Relaxed structures: CaTlSCl

A second layer was laid on a sheet of CaTlSCl, in different stackings. The atoms and the in-plane lattice relaxed, and the threefold axis kept the layers from sliding.

A sheet of CaTlSCl, relaxed in r2SCAN+rVV10 (VASP):
4
Lattice="4.0333 0 0 -2.0167 3.493 0 0 0 17.9193" pbc="T T F"
Tl 0 0 6.552
S 2.017 1.164 8.312
Ca 0 2.329 9.938
Cl 0 0 11.364

A sheet of CaTlSCl, relaxed in rev-vdW-DF2 (Quantum ESPRESSO):
4
Lattice="4.0478 0 0 -2.0239 3.5055 0 0 0 17.9193" pbc="T T F"
Tl 0 0 6.553
S 2.024 1.169 8.325
Ca 0 2.337 9.936
Cl 0 0 11.352

A sheet of CaTlSCl, relaxed in SCAN+rVV10 (VASP):
4
Lattice="4.0401 0 0 -2.0201 3.4989 0 0 0 17.9193" pbc="T T F"
Tl 0 0 6.561
S 2.02 1.166 8.313
Ca 0 2.333 9.937
Cl 0 0 11.356

A sheet of CaTlSCl, two layers, parallel, Tl over Ca, relaxed in r2SCAN+rVV10 (VASP):
8
Lattice="4.0391 0 0 -2.0196 3.498 0 0 0 25.6135" pbc="T T F"
Tl 0 2.332 6.42
S 0 0 8.179
Ca 2.02 1.166 9.802
Cl 0 2.332 11.219
Tl 2.02 1.166 14.401
S 0 2.332 16.156
Ca 0 0 17.78
Cl 2.02 1.166 19.203

A sheet of CaTlSCl, two layers, parallel, Tl over Ca, relaxed in rev-vdW-DF2 (Quantum ESPRESSO):
8
Lattice="4.0535 0 0 -2.0267 3.5104 0 0 0 25.6135" pbc="T T F"
Tl 0 2.34 6.398
S 0 0 8.169
Ca 2.027 1.17 9.777
Cl 0 2.34 11.185
Tl 2.027 1.17 14.424
S 0 2.34 16.191
Ca 0 0 17.8
Cl 2.027 1.17 19.213

A sheet of CaTlSCl, two layers, parallel, Tl over Cl, relaxed in r2SCAN+rVV10 (VASP):
8
Lattice="4.0308 0 0 -2.0154 3.4908 0 0 0 26.3135" pbc="T T F"
Tl 0 2.327 6.392
S 0 0 8.152
Ca 2.015 1.164 9.779
Cl 0 2.327 11.205
Tl 0 2.327 15.117
S 0 0 16.877
Ca 2.015 1.164 18.505
Cl 0 2.327 19.932

A sheet of CaTlSCl, two layers, parallel, Tl over Cl, relaxed in rev-vdW-DF2 (Quantum ESPRESSO):
8
Lattice="4.0448 0 0 -2.0224 3.5029 0 0 0 26.3135" pbc="T T F"
Tl 0 2.335 6.373
S 0 0 8.147
Ca 2.022 1.168 9.759
Cl 0 2.335 11.177
Tl 0 2.335 15.135
S 0 0 16.909
Ca 2.022 1.168 18.521
Cl 0 2.335 19.938

A sheet of CaTlSCl, two layers, parallel, Tl over S, relaxed in r2SCAN+rVV10 (VASP):
8
Lattice="4.0367 0 0 -2.0183 3.4958 0 0 0 25.6135" pbc="T T F"
Tl 0 2.331 6.382
S 0 0 8.141
Ca 2.018 1.165 9.765
Cl 0 2.331 11.187
Tl 0 0 14.435
S 2.018 1.165 16.191
Ca 0 2.331 17.817
Cl 0 0 19.241

A sheet of CaTlSCl, two layers, parallel, Tl over S, relaxed in rev-vdW-DF2 (Quantum ESPRESSO):
8
Lattice="4.0511 0 0 -2.0256 3.5084 0 0 0 25.6135" pbc="T T F"
Tl 0 2.339 6.372
S 0 0 8.144
Ca 2.026 1.169 9.753
Cl 0 2.339 11.166
Tl 0 0 14.446
S 2.026 1.169 16.215
Ca 0 2.339 17.824
Cl 0 0 19.238

A sheet of CaTlSCl, two layers, turned 180°, Tl over S, relaxed in r2SCAN+rVV10 (VASP):
8
Lattice="4.0362 0 0 -2.0181 3.4954 0 0 0 25.6135" pbc="T T F"
Tl 0 2.33 6.395
S 0 0 8.154
Ca 2.018 1.165 9.779
Cl 0 2.33 11.201
Tl 0 0 14.421
S 0 2.33 16.178
Ca 2.018 1.165 17.803
Cl 0 0 19.228

A sheet of CaTlSCl, two layers, turned 180°, Tl over S, relaxed in rev-vdW-DF2 (Quantum ESPRESSO):
8
Lattice="4.0503 0 0 -2.0252 3.5077 0 0 0 25.6135" pbc="T T F"
Tl 0 2.338 6.377
S 0 0 8.15
Ca 2.025 1.169 9.758
Cl 0 2.338 11.172
Tl 0 0 14.441
S 0 2.338 16.209
Ca 2.025 1.169 17.819
Cl 0 0 19.234
